HfZrPtSe6 (P3m1)

This crystal was modelled from HfTiPtSe6 (P3m1; itself made from HfSe2 by substitution) by replacing Ti by Zr.

We optimised the atoms and lattice with plane-wave PBE+D3(BJ) in VASP, keeping the symmetry.

Computing times, on virtual CPUs of a shared server
Method | k-points | One run
PBE+D3(BJ) (VASP) | 11×11×2 | 1.9 min on 2 CPUs
r2SCAN (VASP) | 11×11×2 | 12 min on 2 CPUs
HSE06 (VASP) | 6×6×1 | 6.5 min on 12 CPUs
One run is the wall time to compute the 9-atom cell from scratch, at fixed geometry with those k-points, plus any analysis of its bands, orbitals and charges, which differs between methods.

The density of states is a broadened average over interpolated bands, and can be 20% or more from the value at the Fermi level itself.

{"space_group": "P3m1 (No. 156)", "abc_angstrom": [3.724, 3.724, 17.207], "angles": [90, 90, 120], "sites": [["Zr", "1a", 0, 0, 0.0092], ["Se", "1c", 0.6667, 0.3333, 0.7501], ["Se", "1b", 0.3333, 0.6667, 0.916], ["Se", "1c", 0.6667, 0.3333, 0.4081], ["Se", "1b", 0.3333, 0.6667, 0.5662], ["Se", "1c", 0.6667, 0.3333, 0.1031], ["Se", "1b", 0.3333, 0.6667, 0.2567], ["Hf", "1a", 0, 0, 0.6584], ["Pt", "1a", 0, 0, 0.3324]]}

Property | PBE+D3(BJ)
Formation energy (eV/atom) | −1.013
Volume per atom (Å³) | 22.96
Density of states at E_F (states/eV per atom) | 0.13

It has no band gap in PBE+D3(BJ), and the states at the Fermi level are mainly Se p and Zr d.